Relaxed structures: C

In pure C, one C atom in 54 was replaced by B, Al or Si. All runs used one cell of 54 atoms, in which the atoms and the lattice relaxed.

B substituting for C in C (Fd-3m), 1 in 54, relaxed in r2SCAN (VASP):
{"group": "F-43m", "cell": {"a": 10.71}, "sites": [["B", "4a", 0, 0, 0], ["C", "4c", 0.25, 0.25, 0.25], ["C", "16e", 0.0833, 0.0833, 0.5833], ["C", "16e", 0.0853, 0.0853, 0.9147], ["C", "16e", 0.1666, 0.1666, 0.3334], ["C", "16e", 0.1667, 0.1667, 0.6667], ["C", "24f", 0, 0, 0.3332], ["C", "24g", 0.083, 0.25, 0.75], ["C", "48h", 0.0007, 0.1668, 0.8332], ["C", "48h", 0.0832, 0.0832, 0.2498]]}

B substituting for C in C (Fd-3m), 1 in 54, relaxed in PBEsol (GPAW):
{"group": "F-43m", "cell": {"a": 10.674}, "sites": [["B", "4a", 0, 0, 0], ["C", "4c", 0.25, 0.25, 0.25], ["C", "16e", 0.0833, 0.0833, 0.5833], ["C", "16e", 0.0854, 0.0854, 0.9146], ["C", "16e", 0.1666, 0.1666, 0.3334], ["C", "16e", 0.1667, 0.1667, 0.6667], ["C", "24f", 0, 0, 0.3332], ["C", "24g", 0.083, 0.25, 0.75], ["C", "48h", 0.0006, 0.1668, 0.8332], ["C", "48h", 0.0832, 0.0832, 0.2498]]}

Al substituting for C in C (Fd-3m), 1 in 54, relaxed in r2SCAN (VASP):
{"group": "F-43m", "cell": {"a": 10.81}, "sites": [["Al", "4a", 0, 0, 0], ["C", "4c", 0.25, 0.25, 0.25], ["C", "16e", 0.0832, 0.0832, 0.5832], ["C", "16e", 0.095, 0.095, 0.905], ["C", "16e", 0.1665, 0.1665, 0.6665], ["C", "16e", 0.1665, 0.1665, 0.3335], ["C", "24f", 0, 0, 0.3335], ["C", "24g", 0.0825, 0.25, 0.75], ["C", "48h", 0.0015, 0.1683, 0.8317], ["C", "48h", 0.0831, 0.0831, 0.2504]]}

Al substituting for C in C (Fd-3m), 1 in 54, relaxed in PBEsol (GPAW):
{"group": "F-43m", "cell": {"a": 10.774}, "sites": [["Al", "4a", 0, 0, 0], ["C", "4c", 0.25, 0.25, 0.25], ["C", "16e", 0.0832, 0.0832, 0.5832], ["C", "16e", 0.0957, 0.0957, 0.9043], ["C", "16e", 0.1665, 0.1665, 0.6665], ["C", "16e", 0.1665, 0.1665, 0.3335], ["C", "24f", 0, 0, 0.3335], ["C", "24g", 0.0826, 0.25, 0.75], ["C", "48h", 0.0013, 0.1684, 0.8316], ["C", "48h", 0.0831, 0.0831, 0.2503]]}

Si substituting for C in C (Fd-3m), 1 in 54, relaxed in r2SCAN (VASP):
{"group": "F-43m", "cell": {"a": 10.797}, "sites": [["C", "4c", 0.25, 0.25, 0.25], ["C", "16e", 0.0833, 0.0833, 0.5833], ["C", "16e", 0.0921, 0.0921, 0.9079], ["C", "16e", 0.1665, 0.1665, 0.6665], ["C", "16e", 0.1665, 0.1665, 0.3335], ["C", "24f", 0, 0, 0.3336], ["C", "24g", 0.0826, 0.25, 0.75], ["C", "48h", 0.0012, 0.1687, 0.8313], ["C", "48h", 0.0832, 0.0832, 0.2504], ["Si", "4a", 0, 0, 0]]}
